Computed properties of WPbO4 (Pnna)

This crystal was derived from WSnO4 (Pnna) by replacing Sn by Pb.

Structure relaxed by PBEsol in the program VASP. Also run on that structure: the hybrid PBE0@PBE (GPAW). Relaxed separately: the machine-learned potential MACE-MPA-0.

Computing times, on virtual CPUs of a shared server
Method | k-points | One run
PBEsol (VASP) | 6×3×6 | not given
r2SCAN (VASP) | 6×3×6 | not given
PBE0@PBE (GPAW) | 3×2×4 | 31 min on 8 CPUs
MACE-MPA-0 | n/a | under 1 s on 1 CPU
One run is the wall time to compute the 24-atom cell from scratch, at fixed geometry with those k-points, plus any analysis of its bands, orbitals and charges, which differs between methods.

Spin-orbit coupling is left out of the properties listed below, though the crystal holds Pb and W.

data_WPbO4
_symmetry_space_group_name_H-M 'Pnna'
_symmetry_Int_Tables_number 52
_cell_length_a 5.648
_cell_length_b 11.765
_cell_length_c 5.066
_cell_angle_alpha 90
_cell_angle_beta 90
_cell_angle_gamma 90
loop_
_atom_site_label
_atom_site_fract_x
_atom_site_fract_y
_atom_site_fract_z
O1 0.3955 0.1062 0.6085
O2 0.618 0.2023 0.0019
Pb1 0.25 0 0.2606
W1 0.3295 0.25 0.75

Pb has 6 O at 2.31 to 2.83 Å; W has 6 O at 1.82 to 2.14 Å.

At 0 K, MACE-MPA-0 finds no imaginary vibration in a supercell of 48 atoms.

Property | Method and value
Band gap (eV) | PBEsol gives 2.13, PBE0@PBE gives 4.07
Formation energy (eV/atom) | PBEsol gives −1.950
Volume per atom (Å³) | PBEsol gives 14.03, MACE-MPA-0 gives 14.96
Bulk modulus (GPa) | MACE-MPA-0 gives 58
Harmonic-mean electron mass (m_e) | PBEsol gives 3.084

In PBEsol the gap is indirect; the valence edge is mainly O p and Pb s; the conduction edge is mainly W d. Local-orbital LDA in the program SIESTA disagrees on the harmonic-mean electron mass, giving 1.943 m_e.

A sample of this composition has been made, with a cell that fits I41/a (quoted by Errandonea et al., 2006).